Relaxed structures: Zr7P4O8

A uniaxial stress strained Zr7P4O8 along [010]. Positive strain is tensile. Indices refer to the conventional cell of the ordered crystal (P-1). The atoms and the rest of the lattice relaxed, so that the only stress is the imposed one.

Zr7P4O8 (P-1), +0.5% uniaxial strain along [010], relaxed in r2SCAN (VASP):
{"group": "P-1", "cell": {"a": 6.473, "b": 6.773, "c": 7.785, "alpha": 105.2, "beta": 105.77, "gamma": 98.87}, "sites": [["O", "2i", 0.067, 0.3203, 0.9676], ["O", "2i", 0.171, 0.6583, 0.3608], ["O", "2i", 0.3054, 0.9626, 0.1497], ["O", "2i", 0.4253, 0.1595, 0.6065], ["P", "2i", 0.0514, 0.8698, 0.6795], ["P", "2i", 0.4283, 0.6088, 0.8355], ["Zr", "1a", 0, 0, 0], ["Zr", "2i", 0.1335, 0.2581, 0.6848], ["Zr", "2i", 0.2788, 0.6407, 0.1332], ["Zr", "2i", 0.423, 0.8455, 0.6194]]}

Zr7P4O8 (P-1), +0.5% uniaxial strain along [010], relaxed in PBEsol (VASP):
{"group": "P-1", "cell": {"a": 6.433, "b": 6.693, "c": 7.75, "alpha": 105.14, "beta": 106.34, "gamma": 98.55}, "sites": [["O", "2i", 0.0677, 0.3198, 0.9698], ["O", "2i", 0.1682, 0.6546, 0.3605], ["O", "2i", 0.3065, 0.9634, 0.1507], ["O", "2i", 0.4246, 0.1631, 0.6055], ["P", "2i", 0.0484, 0.8669, 0.6781], ["P", "2i", 0.4283, 0.6168, 0.843], ["Zr", "1a", 0, 0, 0], ["Zr", "2i", 0.1375, 0.258, 0.6891], ["Zr", "2i", 0.2794, 0.6395, 0.1347], ["Zr", "2i", 0.4202, 0.8457, 0.6183]]}

Zr7P4O8 (P-1), +1% uniaxial strain along [010], relaxed in r2SCAN (VASP):
{"group": "P-1", "cell": {"a": 6.464, "b": 6.806, "c": 7.777, "alpha": 105.3, "beta": 105.67, "gamma": 98.98}, "sites": [["O", "2i", 0.0668, 0.3205, 0.9677], ["O", "2i", 0.1706, 0.6589, 0.3607], ["O", "2i", 0.3056, 0.9622, 0.149], ["O", "2i", 0.4256, 0.1587, 0.6071], ["P", "2i", 0.0511, 0.8703, 0.6794], ["P", "2i", 0.4286, 0.6079, 0.8344], ["Zr", "1a", 0, 0, 0], ["Zr", "2i", 0.1338, 0.2577, 0.6853], ["Zr", "2i", 0.2785, 0.6415, 0.1327], ["Zr", "2i", 0.4233, 0.8456, 0.6196]]}

Zr7P4O8 (P-1), +1% uniaxial strain along [010], relaxed in PBEsol (VASP):
{"group": "P-1", "cell": {"a": 6.424, "b": 6.727, "c": 7.743, "alpha": 105.24, "beta": 106.24, "gamma": 98.68}, "sites": [["O", "2i", 0.0676, 0.32, 0.97], ["O", "2i", 0.1677, 0.6554, 0.3604], ["O", "2i", 0.3068, 0.9629, 0.1498], ["O", "2i", 0.425, 0.1622, 0.606], ["P", "2i", 0.048, 0.8674, 0.6779], ["P", "2i", 0.4287, 0.6158, 0.8418], ["Zr", "1a", 0, 0, 0], ["Zr", "2i", 0.1379, 0.2575, 0.6897], ["Zr", "2i", 0.2791, 0.6402, 0.1341], ["Zr", "2i", 0.4205, 0.8457, 0.6185]]}

Zr7P4O8 (P-1), +1.5% uniaxial strain along [010], relaxed in r2SCAN (VASP):
{"group": "P-1", "cell": {"a": 6.454, "b": 6.84, "c": 7.771, "alpha": 105.41, "beta": 105.55, "gamma": 99.09}, "sites": [["O", "2i", 0.0668, 0.3207, 0.9677], ["O", "2i", 0.1704, 0.6595, 0.3605], ["O", "2i", 0.3058, 0.9618, 0.1483], ["O", "2i", 0.4259, 0.1579, 0.6076], ["P", "2i", 0.051, 0.8707, 0.6793], ["P", "2i", 0.4287, 0.607, 0.833], ["Zr", "1a", 0, 0, 0], ["Zr", "2i", 0.134, 0.2573, 0.6858], ["Zr", "2i", 0.2784, 0.6422, 0.1322], ["Zr", "2i", 0.4237, 0.8456, 0.6197]]}

Zr7P4O8 (P-1), +1.5% uniaxial strain along [010], relaxed in PBEsol (VASP):
{"group": "P-1", "cell": {"a": 6.413, "b": 6.76, "c": 7.736, "alpha": 105.34, "beta": 106.13, "gamma": 98.8}, "sites": [["O", "2i", 0.0674, 0.3201, 0.9702], ["O", "2i", 0.1673, 0.656, 0.3602], ["O", "2i", 0.3071, 0.9624, 0.1488], ["O", "2i", 0.4254, 0.1613, 0.6066], ["P", "2i", 0.0476, 0.8677, 0.6777], ["P", "2i", 0.4292, 0.6147, 0.8407], ["Zr", "1a", 0, 0, 0], ["Zr", "2i", 0.1382, 0.2571, 0.6902], ["Zr", "2i", 0.2788, 0.641, 0.1336], ["Zr", "2i", 0.4209, 0.8458, 0.6186]]}

Zr7P4O8 (P-1), +1.5% uniaxial strain along [010], other dimensions held, relaxed in r2SCAN (VASP):
{"group": "P-1", "cell": {"a": 6.485, "b": 6.84, "c": 7.801, "alpha": 105.32, "beta": 105.75, "gamma": 98.88}, "sites": [["O", "2i", 0.0668, 0.3207, 0.9679], ["O", "2i", 0.1715, 0.6615, 0.3607], ["O", "2i", 0.3049, 0.9621, 0.1491], ["O", "2i", 0.4259, 0.1582, 0.6073], ["P", "2i", 0.0524, 0.8718, 0.6798], ["P", "2i", 0.4273, 0.6066, 0.833], ["Zr", "1a", 0, 0, 0], ["Zr", "2i", 0.1332, 0.2575, 0.6851], ["Zr", "2i", 0.2781, 0.6419, 0.1326], ["Zr", "2i", 0.4238, 0.8468, 0.6199]]}

Zr7P4O8 (P-1), +1.5% uniaxial strain along [010], other dimensions held, relaxed in PBEsol (VASP):
{"group": "P-1", "cell": {"a": 6.445, "b": 6.76, "c": 7.765, "alpha": 105.26, "beta": 106.35, "gamma": 98.54}, "sites": [["O", "2i", 0.0676, 0.3201, 0.9704], ["O", "2i", 0.1688, 0.6584, 0.3605], ["O", "2i", 0.306, 0.9626, 0.1499], ["O", "2i", 0.4251, 0.1618, 0.6063], ["P", "2i", 0.0494, 0.869, 0.6783], ["P", "2i", 0.4275, 0.6145, 0.8406], ["Zr", "1a", 0, 0, 0], ["Zr", "2i", 0.1373, 0.2572, 0.6896], ["Zr", "2i", 0.2787, 0.6406, 0.1339], ["Zr", "2i", 0.4211, 0.8471, 0.6188]]}
